Relaxed structures: Na6ZnS4

In Na6ZnS4, every Na atom was replaced by Li or K. Each began in the structure of Na6ZnS4, and the atoms and the lattice relaxed within its symmetry.

Na6ZnS4 (P63mc), relaxed in r2SCAN (VASP):
{"group": "P6_3mc", "cell": {"a": 8.879, "c": 6.857}, "sites": [["Na", "6c", 0.0599, 0.5299, 0.865], ["Na", "6c", 0.1472, 0.2944, 0.539], ["S", "2b", "1/3", "2/3", 0.594], ["S", "6c", 0.1877, 0.3755, 0.1416], ["Zn", "2b", "1/3", "2/3", 0.249]]}

Na6ZnS4 (P63mc), relaxed in PBEsol (GPAW):
{"group": "P6_3mc", "cell": {"a": 8.877, "c": 6.834}, "sites": [["Na", "6c", 0.0602, 0.5301, 0.8653], ["Na", "6c", 0.1475, 0.2951, 0.5395], ["S", "2b", "1/3", "2/3", 0.5927], ["S", "6c", 0.1883, 0.3765, 0.1414], ["Zn", "2b", "1/3", "2/3", 0.2481]]}

Na6ZnS4 (P63mc), relaxed in PBE+U (VASP):
{"group": "P6_3mc", "cell": {"a": 8.94, "c": 6.932}, "sites": [["Na", "6c", 0.0621, 0.531, 0.865], ["Na", "6c", 0.1475, 0.2949, 0.5385], ["S", "2b", "1/3", "2/3", 0.5895], ["S", "6c", 0.1891, 0.3781, 0.1435], ["Zn", "2b", "1/3", "2/3", 0.2493]]}

Li6ZnS4 (P63mc), relaxed in PBEsol (GPAW):
{"group": "P6_3mc", "cell": {"a": 8.073, "c": 6.228}, "sites": [["Li", "6c", 0.072, 0.536, 0.8771], ["Li", "6c", 0.1512, 0.3024, 0.5287], ["S", "2b", "1/3", "2/3", 0.619], ["S", "6c", 0.1773, 0.3546, 0.1321], ["Zn", "2b", "1/3", "2/3", 0.2468]]}

Li6ZnS4 (P63mc), relaxed in PBE+U (VASP):
{"group": "P6_3mc", "cell": {"a": 8.081, "c": 6.265}, "sites": [["Li", "6c", 0.0767, 0.5383, 0.8784], ["Li", "6c", 0.1506, 0.3013, 0.527], ["S", "2b", "1/3", "2/3", 0.6167], ["S", "6c", 0.1781, 0.3562, 0.1328], ["Zn", "2b", "1/3", "2/3", 0.2484]]}

K6ZnS4 (P63mc), relaxed in r2SCAN (VASP):
{"group": "P6_3mc", "cell": {"a": 9.792, "c": 7.634}, "sites": [["K", "6c", 0.055, 0.5275, 0.8634], ["K", "6c", 0.1474, 0.2948, 0.5422], ["S", "2b", "1/3", "2/3", 0.5648], ["S", "6c", 0.198, 0.3959, 0.1499], ["Zn", "2b", "1/3", "2/3", 0.2481]]}

K6ZnS4 (P63mc), relaxed in PBE+U (VASP):
{"group": "P6_3mc", "cell": {"a": 9.841, "c": 7.724}, "sites": [["K", "6c", 0.058, 0.529, 0.8633], ["K", "6c", 0.1469, 0.2939, 0.5404], ["S", "2b", "1/3", "2/3", 0.5619], ["S", "6c", 0.1987, 0.3975, 0.1522], ["Zn", "2b", "1/3", "2/3", 0.2499]]}
